Relaxed structures: NbSiC2

A uniaxial stress strained NbSiC2 along [0001]. Positive strain is tensile. Indices refer to the conventional cell of the ordered crystal (P3m1). The atoms and the rest of the lattice relaxed, so that the only stress is the imposed one.

NbSiC2 (P3m1), -2.4% uniaxial strain along [0001], relaxed in r2SCAN (VASP):
{"group": "P3m1", "cell": {"a": 3.227, "c": 16.061}, "sites": [["C", "1a", 0, 0, 0.2314], ["C", "1a", 0, 0, 0.5359], ["C", "1b", "1/3", "2/3", 0.3828], ["C", "1b", "1/3", "2/3", 0.8666], ["C", "1c", "2/3", "1/3", 0.0508], ["C", "1c", "2/3", "1/3", 0.6861], ["Nb", "1b", "1/3", "2/3", 0.9956], ["Nb", "1c", "2/3", "1/3", 0.1765], ["Nb", "1c", "2/3", "1/3", 0.8196], ["Si", "1a", 0, 0, 0.3474], ["Si", "1a", 0, 0, 0.6535], ["Si", "1b", "1/3", "2/3", 0.5001]]}

NbSiC2 (P3m1), -2.4% uniaxial strain along [0001], relaxed in PBEsol (VASP):
{"group": "P3m1", "cell": {"a": 3.214, "c": 16.012}, "sites": [["C", "1a", 0, 0, 0.2307], ["C", "1a", 0, 0, 0.5361], ["C", "1b", "1/3", "2/3", 0.3826], ["C", "1b", "1/3", "2/3", 0.8665], ["C", "1c", "2/3", "1/3", 0.0505], ["C", "1c", "2/3", "1/3", 0.6868], ["Nb", "1b", "1/3", "2/3", 0.995], ["Nb", "1c", "2/3", "1/3", 0.176], ["Nb", "1c", "2/3", "1/3", 0.8198], ["Si", "1a", 0, 0, 0.3475], ["Si", "1a", 0, 0, 0.6543], ["Si", "1b", "1/3", "2/3", 0.5005]]}

NbSiC2 (P3m1), -1.2% uniaxial strain along [0001], relaxed in r2SCAN (VASP):
{"group": "P3m1", "cell": {"a": 3.216, "c": 16.258}, "sites": [["C", "1a", 0, 0, 0.2321], ["C", "1a", 0, 0, 0.5357], ["C", "1b", "1/3", "2/3", 0.383], ["C", "1b", "1/3", "2/3", 0.8671], ["C", "1c", "2/3", "1/3", 0.0516], ["C", "1c", "2/3", "1/3", 0.6861], ["Nb", "1b", "1/3", "2/3", 0.9955], ["Nb", "1c", "2/3", "1/3", 0.1764], ["Nb", "1c", "2/3", "1/3", 0.8189], ["Si", "1a", 0, 0, 0.3474], ["Si", "1a", 0, 0, 0.6527], ["Si", "1b", "1/3", "2/3", 0.4997]]}

NbSiC2 (P3m1), -1.2% uniaxial strain along [0001], relaxed in PBEsol (VASP):
{"group": "P3m1", "cell": {"a": 3.203, "c": 16.209}, "sites": [["C", "1a", 0, 0, 0.2315], ["C", "1a", 0, 0, 0.5359], ["C", "1b", "1/3", "2/3", 0.3829], ["C", "1b", "1/3", "2/3", 0.8671], ["C", "1c", "2/3", "1/3", 0.0513], ["C", "1c", "2/3", "1/3", 0.6868], ["Nb", "1b", "1/3", "2/3", 0.9949], ["Nb", "1c", "2/3", "1/3", 0.1758], ["Nb", "1c", "2/3", "1/3", 0.8191], ["Si", "1a", 0, 0, 0.3474], ["Si", "1a", 0, 0, 0.6535], ["Si", "1b", "1/3", "2/3", 0.5]]}

NbSiC2 (P3m1), +1.2% uniaxial strain along [0001], relaxed in r2SCAN (VASP):
{"group": "P3m1", "cell": {"a": 3.198, "c": 16.653}, "sites": [["C", "1a", 0, 0, 0.2333], ["C", "1a", 0, 0, 0.5354], ["C", "1b", "1/3", "2/3", 0.3834], ["C", "1b", "1/3", "2/3", 0.8679], ["C", "1c", "2/3", "1/3", 0.0529], ["C", "1c", "2/3", "1/3", 0.6859], ["Nb", "1b", "1/3", "2/3", 0.9955], ["Nb", "1c", "2/3", "1/3", 0.1762], ["Nb", "1c", "2/3", "1/3", 0.818], ["Si", "1a", 0, 0, 0.3473], ["Si", "1a", 0, 0, 0.6515], ["Si", "1b", "1/3", "2/3", 0.499]]}

NbSiC2 (P3m1), +1.2% uniaxial strain along [0001], relaxed in PBEsol (VASP):
{"group": "P3m1", "cell": {"a": 3.184, "c": 16.602}, "sites": [["C", "1a", 0, 0, 0.2326], ["C", "1a", 0, 0, 0.5357], ["C", "1b", "1/3", "2/3", 0.3833], ["C", "1b", "1/3", "2/3", 0.868], ["C", "1c", "2/3", "1/3", 0.0526], ["C", "1c", "2/3", "1/3", 0.6867], ["Nb", "1b", "1/3", "2/3", 0.9948], ["Nb", "1c", "2/3", "1/3", 0.1755], ["Nb", "1c", "2/3", "1/3", 0.8181], ["Si", "1a", 0, 0, 0.3472], ["Si", "1a", 0, 0, 0.6522], ["Si", "1b", "1/3", "2/3", 0.4993]]}

NbSiC2 (P3m1), +2.4% uniaxial strain along [0001], relaxed in r2SCAN (VASP):
{"group": "P3m1", "cell": {"a": 3.19, "c": 16.851}, "sites": [["C", "1a", 0, 0, 0.2337], ["C", "1a", 0, 0, 0.5352], ["C", "1b", "1/3", "2/3", 0.3835], ["C", "1b", "1/3", "2/3", 0.8682], ["C", "1c", "2/3", "1/3", 0.0534], ["C", "1c", "2/3", "1/3", 0.6857], ["Nb", "1b", "1/3", "2/3", 0.9956], ["Nb", "1c", "2/3", "1/3", 0.1761], ["Nb", "1c", "2/3", "1/3", 0.8177], ["Si", "1a", 0, 0, 0.3473], ["Si", "1a", 0, 0, 0.651], ["Si", "1b", "1/3", "2/3", 0.4988]]}

NbSiC2 (P3m1), +2.4% uniaxial strain along [0001], relaxed in PBEsol (VASP):
{"group": "P3m1", "cell": {"a": 3.175, "c": 16.799}, "sites": [["C", "1a", 0, 0, 0.2331], ["C", "1a", 0, 0, 0.5356], ["C", "1b", "1/3", "2/3", 0.3834], ["C", "1b", "1/3", "2/3", 0.8683], ["C", "1c", "2/3", "1/3", 0.0531], ["C", "1c", "2/3", "1/3", 0.6867], ["Nb", "1b", "1/3", "2/3", 0.9949], ["Nb", "1c", "2/3", "1/3", 0.1754], ["Nb", "1c", "2/3", "1/3", 0.8178], ["Si", "1a", 0, 0, 0.3472], ["Si", "1a", 0, 0, 0.6517], ["Si", "1b", "1/3", "2/3", 0.499]]}

NbSiC2 (P3m1), +2.4% uniaxial strain along [0001], other dimensions held, relaxed in r2SCAN (VASP):
{"group": "P3m1", "cell": {"a": 3.207, "c": 16.851}, "sites": [["C", "1a", 0, 0, 0.2332], ["C", "1a", 0, 0, 0.5353], ["C", "1b", "1/3", "2/3", 0.3833], ["C", "1b", "1/3", "2/3", 0.8681], ["C", "1c", "2/3", "1/3", 0.0532], ["C", "1c", "2/3", "1/3", 0.686], ["Nb", "1b", "1/3", "2/3", 0.9957], ["Nb", "1c", "2/3", "1/3", 0.1761], ["Nb", "1c", "2/3", "1/3", 0.8181], ["Si", "1a", 0, 0, 0.3471], ["Si", "1a", 0, 0, 0.6512], ["Si", "1b", "1/3", "2/3", 0.4988]]}

NbSiC2 (P3m1), +2.4% uniaxial strain along [0001], other dimensions held, relaxed in PBEsol (VASP):
{"group": "P3m1", "cell": {"a": 3.193, "c": 16.799}, "sites": [["C", "1a", 0, 0, 0.2326], ["C", "1a", 0, 0, 0.5357], ["C", "1b", "1/3", "2/3", 0.3832], ["C", "1b", "1/3", "2/3", 0.8682], ["C", "1c", "2/3", "1/3", 0.0529], ["C", "1c", "2/3", "1/3", 0.687], ["Nb", "1b", "1/3", "2/3", 0.995], ["Nb", "1c", "2/3", "1/3", 0.1754], ["Nb", "1c", "2/3", "1/3", 0.8183], ["Si", "1a", 0, 0, 0.3469], ["Si", "1a", 0, 0, 0.652], ["Si", "1b", "1/3", "2/3", 0.4991]]}
